Relaxed structures: Mg2SiO4

The amount of In in Mg2SiO4 was varied, by putting it in place of one Si atom in cells of 56 and 28 atoms. In each cell the atoms and the lattice relaxed.

Mg2SiO4 (P-3m1), relaxed in r2SCAN+D3(BJ)-ATM:
{"group": "P-3m1", "cell": {"a": 5.916, "c": 4.769}, "sites": [["Mg", "1a", 0, 0, 0], ["Mg", "3f", 0, 0.5, 0.5], ["O", "2d", "1/3", "2/3", 0.7346], ["O", "6i", 0.188, 0.376, 0.2233], ["Si", "2d", "1/3", "2/3", 0.0728]]}

Mg2SiO4 (P-3m1), relaxed in HSEsol:
{"group": "P-3m1", "cell": {"a": 5.9, "c": 4.752}, "sites": [["Mg", "1a", 0, 0, 0], ["Mg", "3f", 0, 0.5, 0.5], ["O", "2d", "1/3", "2/3", 0.7337], ["O", "6i", 0.1883, 0.3766, 0.2228], ["Si", "2d", "1/3", "2/3", 0.0722]]}

In substituting for Si in Mg2SiO4 (P-3m1), 12.5% In, spin-polarized, relaxed in r2SCAN:
56
Lattice="-5.9369 -0.005 -4.8532 5.9369 -0.005 -4.8532 0 -10.3307 -4.8637" pbc="T T T"
O 0 -8.627 -13.284
Mg -1.49 -7.746 -12.073
Mg 1.49 -7.746 -12.073
Mg 0 -5.154 -12.073
O 0 -6.897 -11.017
O -1.732 -9.369 -10.783
O 1.732 -9.369 -10.783
Si -3.03 -8.633 -10.074
Si 3.03 -8.633 -10.074
Si 0 -3.406 -10.051
Mg 0 -10.328 -9.717
Mg -2.944 -5.144 -9.671
Mg 2.944 -5.144 -9.671
Mg 0 -0.049 -9.667
Si 0 -6.9 -9.411
O 0 -8.414 -8.751
O -1.304 -6.14 -8.745
O 1.304 -6.14 -8.745
O -2.969 -3.214 -8.61
O 2.969 -3.214 -8.61
O -1.683 -0.995 -8.615
O 1.683 -0.995 -8.615
O -3.021 -8.634 -8.449
O 3.021 -8.634 -8.449
O -4.461 -6.021 -8.356
O 4.461 -6.021 -8.356
O 0 -3.416 -8.426
Mg -1.51 -7.778 -7.409
Mg 1.51 -7.778 -7.409
Mg 0 -5.143 -7.393
Mg -1.491 -2.589 -7.263
Mg 1.491 -2.589 -7.263
Mg -2.961 -0.017 -7.274
Mg 2.961 -0.017 -7.274
O 0 -6.895 -6.589
O -2.964 -1.728 -6.115
O 2.964 -1.728 -6.115
O -1.625 -9.369 -5.956
O 1.625 -9.369 -5.956
O -2.881 -7.134 -5.923
O 2.881 -7.134 -5.923
O -1.282 -4.232 -5.923
O 1.282 -4.232 -5.923
O -4.647 -4.143 -5.909
O 4.647 -4.143 -5.909
O 0 -1.98 -5.934
Si 0 -3.467 -5.202
In 0 -6.861 -4.677
Si -2.964 -1.725 -4.491
Si 2.964 -1.725 -4.491
O -1.677 -0.975 -3.765
O 1.677 -0.975 -3.765
O 0 -3.441 -3.579
Mg -1.481 -2.58 -2.426
Mg 1.481 -2.58 -2.426
O 0 -1.917 -1.082

In substituting for Si in Mg2SiO4 (P-3m1), 12.5% In, spin-polarized, relaxed in PBEsol:
56
Lattice="-5.9615 -0.0002 -4.8631 5.9615 -0.0002 -4.8631 0 -10.3217 -4.8635" pbc="T T T"
O 0 -8.612 -13.278
Mg -1.492 -7.737 -12.112
Mg 1.492 -7.737 -12.112
Mg 0 -5.153 -12.109
O 0 -6.884 -11.044
O -1.737 -9.364 -10.794
O 1.737 -9.364 -10.794
Si -3.036 -8.619 -10.077
Si 3.036 -8.619 -10.077
Si 0 -3.394 -10.066
Mg -2.973 -5.148 -9.663
Mg 2.973 -5.148 -9.663
Mg 0 -0.017 -9.67
Si 0 -6.888 -9.431
O 0 -8.407 -8.763
O -1.308 -6.125 -8.756
O 1.308 -6.125 -8.756
O -2.979 -3.212 -8.628
O 2.979 -3.212 -8.628
O -1.69 -0.983 -8.634
O 1.69 -0.983 -8.634
O -3.015 -8.626 -8.445
O 3.015 -8.626 -8.445
O -4.455 -6.009 -8.39
O 4.455 -6.009 -8.39
O 0 -3.4 -8.433
Mg -1.52 -7.758 -7.411
Mg 1.52 -7.758 -7.411
Mg 0 -5.129 -7.399
Mg -4.473 -2.582 -7.292
Mg -1.496 -2.579 -7.276
Mg 1.496 -2.579 -7.276
Mg 4.473 -2.582 -7.292
Mg -2.979 -0.009 -7.291
Mg 2.979 -0.009 -7.291
O 0 -6.884 -6.591
O -2.977 -1.723 -6.138
O 2.977 -1.723 -6.138
O -1.633 -9.358 -5.951
O 1.633 -9.358 -5.951
O -2.903 -7.119 -5.922
O 2.903 -7.119 -5.922
O -1.29 -4.214 -5.937
O 1.29 -4.214 -5.937
O -4.664 -4.139 -5.917
O 4.664 -4.139 -5.917
O 0 -1.954 -5.941
Si 0 -3.453 -5.209
Mg 0 0.001 -4.873
In 0 -6.86 -4.667
Si -2.976 -1.722 -4.507
Si 2.976 -1.722 -4.507
O -1.681 -0.974 -3.775
O 1.681 -0.974 -3.775
O 0 -3.437 -3.577
O 0 -1.905 -1.08

In substituting for Si in Mg2SiO4 (P-3m1), 12.5% In, spin-polarized, relaxed in HSE06:
56
Lattice="-5.9544 -0.0203 -4.8497 5.9544 -0.0203 -4.8497 0 -10.3774 -4.8928" pbc="T T T"
O 0 -8.762 -13.405
Mg 0 -5.196 -12.09
O 0 -6.962 -11.037
O -1.743 -9.397 -10.798
O 1.743 -9.397 -10.798
Si -3.064 -8.703 -10.092
Si 3.064 -8.703 -10.092
Si 0 -3.467 -10.059
Mg 0 -10.375 -9.738
Mg -2.973 -5.195 -9.604
Mg 2.973 -5.195 -9.604
Si 0 -6.96 -9.425
O 0 -8.476 -8.768
O -1.305 -6.209 -8.767
O 1.305 -6.209 -8.767
O -2.978 -3.243 -8.607
O 2.978 -3.243 -8.607
O -1.681 -1.037 -8.627
O 1.681 -1.037 -8.627
O -3.082 -8.687 -8.465
O 3.082 -8.687 -8.465
O -4.46 -6.055 -8.369
O 4.46 -6.055 -8.369
O 0 -3.469 -8.434
Mg -1.499 -7.85 -7.426
Mg 1.499 -7.85 -7.426
Mg 0 -5.206 -7.412
Mg -4.461 -2.623 -7.282
Mg -1.493 -2.632 -7.271
Mg 1.493 -2.632 -7.271
Mg 4.461 -2.623 -7.282
Mg -2.933 -0.041 -7.269
Mg 2.933 -0.041 -7.269
Mg -4.372 -7.651 -7.184
Mg 4.372 -7.651 -7.184
O 0 -6.965 -6.599
O -2.962 -1.754 -6.117
O 2.962 -1.754 -6.117
O -1.637 -9.449 -5.992
O 1.637 -9.449 -5.992
O -2.843 -7.187 -5.929
O 2.843 -7.187 -5.929
O -1.275 -4.266 -5.926
O 1.275 -4.266 -5.926
O -4.664 -4.177 -5.915
O 4.664 -4.177 -5.915
O 0 -2.006 -5.949
Si 0 -3.486 -5.214
In 0 -6.74 -4.701
Si -2.973 -1.744 -4.493
Si 2.973 -1.744 -4.493
O -1.698 -0.984 -3.766
O 1.698 -0.984 -3.766
O 0 -3.449 -3.593
O 0 -1.946 -1.101
Mg 0 -0.138 -0.065

In substituting for Si in Mg2SiO4 (P-3m1), 25% In, spin-polarized, relaxed in r2SCAN:
28
Lattice="5.9516 0 0 -2.9758 5.1542 0 0 0 9.8978" pbc="T T T"
Mg 0 0 0.175
In 0 3.436 0.184
O 2.976 1.718 1.278
O 0 1.748 1.369
O -1.462 4.28 1.369
O 1.462 4.28 1.369
Mg 2.976 0.002 2.532
Mg 1.49 2.576 2.532
Mg 4.462 2.576 2.532
O 0 3.436 3.652
O 1.695 0.979 3.877
O 4.256 0.979 3.877
O 2.976 3.197 3.877
Si 2.976 1.718 4.6
Mg 0 0 4.893
Si 0 3.436 5.266
O 0 1.929 5.955
O -1.305 4.19 5.955
O 1.305 4.19 5.955
O 2.976 1.718 6.233
Mg 2.976 0.02 7.325
Mg 1.505 2.567 7.325
Mg 4.446 2.567 7.325
O 0 3.436 8.164
O 1.682 0.971 8.82
O 4.269 0.971 8.82
O 2.976 3.212 8.82
Si 2.976 1.718 9.541

In substituting for Si in Mg2SiO4 (P-3m1), 25% In, spin-polarized, relaxed in PBEsol:
28
Lattice="5.9629 0 0 -2.9814 5.164 0 0 0 9.9173" pbc="T T T"
Mg 0 0 0.191
In 0 3.443 0.187
O 2.981 1.721 1.288
O 0 1.746 1.368
O -1.469 4.291 1.368
O 1.469 4.291 1.368
Mg 2.981 0 2.531
Mg -1.491 2.582 2.531
Mg 1.491 2.582 2.531
O 0 3.443 3.65
O 1.694 0.978 3.886
O 4.269 0.978 3.886
O 2.981 3.208 3.886
Si 2.981 1.721 4.613
Mg 0 0 4.899
Si 0 3.443 5.272
O 0 1.928 5.965
O -1.312 4.2 5.965
O 1.312 4.2 5.965
O 2.981 1.721 6.254
Mg 2.981 0.022 7.346
Mg 1.509 2.571 7.346
Mg 4.453 2.571 7.346
O 0 3.443 8.179
O 1.682 0.971 8.834
O 4.281 0.971 8.834
O 2.981 3.222 8.834
Si 2.981 1.721 9.561

In substituting for Si in Mg2SiO4 (P-3m1), 25% In, spin-polarized, relaxed in r2SCAN+D3(BJ)-ATM:
28
Lattice="5.9279 0 0 -2.9639 5.1337 0 0 0 9.8806" pbc="T T T"
Mg 0 0 0.16
In 0 3.422 0.183
O 2.964 1.711 1.278
O 0 1.736 1.367
O -1.46 4.265 1.367
O 1.46 4.265 1.367
Mg 2.964 0.003 2.53
Mg 1.485 2.565 2.53
Mg 4.443 2.565 2.53
O 0 3.422 3.645
O 1.684 0.973 3.869
O 4.243 0.973 3.869
O 2.964 3.189 3.869
Si 2.964 1.711 4.592
Mg 0 0 4.885
Si 0 3.422 5.257
O 0 1.917 5.947
O -1.304 4.175 5.947
O 1.304 4.175 5.947
O 2.964 1.711 6.224
Mg 2.964 0.02 7.311
Mg 1.5 2.557 7.311
Mg 4.428 2.557 7.311
O 0 3.422 8.15
O 1.671 0.965 8.805
O 4.257 0.965 8.805
O 2.964 3.204 8.805
Si 2.964 1.711 9.526
